Relaxed structures: ScInN2

Biaxial strain was applied to ScInN2 in the (10-10) plane. Positive strain is tensile. Indices refer to the conventional cell of the ordered crystal (R-3m). On the cubic axes of the simpler crystal in which Sc and In aren't told apart, (10-10) is of the type {211}. The atoms and the rest of the lattice relaxed, so that the only stress is the imposed one.

ScInN2 (R-3m), -2% biaxial strain in the (10-10) plane, relaxed in PBE (VASP):
{"group": "C2/m", "cell": {"a": 5.76, "b": 3.22, "c": 5.512, "beta": 110.89}, "sites": [["In", "2d", 0, 0.5, 0.5], ["N", "4i", 0.2463, 0.5, 0.2367], ["Sc", "2a", 0, 0, 0]]}

ScInN2 (R-3m), -1% biaxial strain in the (10-10) plane, relaxed in PBE (VASP):
{"group": "C2/m", "cell": {"a": 5.725, "b": 3.253, "c": 5.551, "beta": 110.4}, "sites": [["In", "2d", 0, 0.5, 0.5], ["N", "4i", 0.246, 0.5, 0.2367], ["Sc", "2a", 0, 0, 0]]}

ScInN2 (R-3m), +1% biaxial strain in the (10-10) plane, relaxed in PBE (VASP):
{"group": "C2/m", "cell": {"a": 5.658, "b": 3.319, "c": 5.621, "beta": 109.21}, "sites": [["In", "2d", 0, 0.5, 0.5], ["N", "4i", 0.2449, 0.5, 0.2366], ["Sc", "2a", 0, 0, 0]]}

ScInN2 (R-3m), +2% biaxial strain in the (10-10) plane, relaxed in PBE (VASP):
{"group": "C2/m", "cell": {"a": 5.626, "b": 3.351, "c": 5.651, "beta": 108.47}, "sites": [["In", "2d", 0, 0.5, 0.5], ["N", "4i", 0.2439, 0.5, 0.2365], ["Sc", "2a", 0, 0, 0]]}

ScInN2 (R-3m), +2% biaxial strain in the (10-10) plane, other dimensions held, relaxed in PBE (VASP):
{"group": "C2/m", "cell": {"a": 5.691, "b": 3.351, "c": 5.686, "beta": 109.49}, "sites": [["In", "2d", 0, 0.5, 0.5], ["N", "4i", 0.2453, 0.5, 0.2364], ["Sc", "2a", 0, 0, 0]]}
